Computed properties of CsHgBrI2 (P21/m)

The starting structure is a calculated one from the Alexandria database (agm004988506).

How was it computed?
Our DFT code relaxed the cell in r2SCAN, with our DFT code's soft PAW datasets, plane waves to 500 eV, Gaussian smearing of 0.02 eV. A copy was also relaxed with the hybrid HSE06 (VASP) and PBEsol (our DFT code).

Computing times, on virtual CPUs of a shared AMD EPYC server
Method | k-points | One run
r2SCAN (our DFT code) | 3×4×3 | 86 s on 1 CPU
PBEsol (our DFT code) | 3×4×3 | 54 s on 1 CPU
r2SCAN+D3(BJ)-ATM (our DFT code) | 3×4×3 | 48 s on 1 CPU
r2SCANh (our DFT code) | 2×3×2 | 81 s on 2 CPUs
HSE06 (VASP) | 2×3×2 | not given
One run is the wall time to compute the 10-atom cell from scratch, at fixed geometry with those k-points, plus any analysis of its bands, orbitals and charges, which differs between methods. Semilocal runs correct the energies, forces and stresses of r2SCANh (our DFT code) and HSE06 (VASP) for a coarse k-mesh, and a single run's time leaves them out.

Spin-orbit coupling is left out of the properties listed below, though the crystal holds Hg and I. The formation energy's elemental references include the Br2 molecule and the I2 molecule. The HSE06 k-mesh is coarse, which can put its gap about 0.05 eV off.

Where are the atoms?
The crystal is monoclinic, P21/m (No. 11), with a = 8.300 Å, b = 6.912 Å, c = 8.552 Å, β = 106.4°. Its sites are Br 2e (0.407, 1/4, 0.365); I 2e (0.932, 1/4, 0.257), 2e (0.395, 1/4, 0.839); Cs 2e (0.196, 3/4, 0.305); Hg 2e (0.589, 1/4, 0.161).

What is known of its stability?
At 0 K, r2SCAN finds a vibration that is very soft or unstable.

What does the calculation predict?
Property | Method and value
Band gap (eV) | r2SCAN gives 2.48, HSE06 gives 3.26, PBEsol gives 1.97
Formation energy (eV/atom) | r2SCAN gives −1.167, HSE06 gives −1.087, PBEsol gives −1.061
Volume per atom (Å³) | r2SCAN gives 47.06, HSE06 gives 51.30, PBEsol gives 44.52
Harmonic-mean electron mass (m_e) | r2SCAN gives 0.583, PBEsol gives 0.590
Mean electronic permittivity | r2SCAN gives 3.50, PBEsol gives 4.05

In r2SCAN the valence edge is mainly I p; the conduction edge is mainly Hg s and I p. OptPBE-vdW in the program VASP has no result, as it relaxes the crystal to another structure.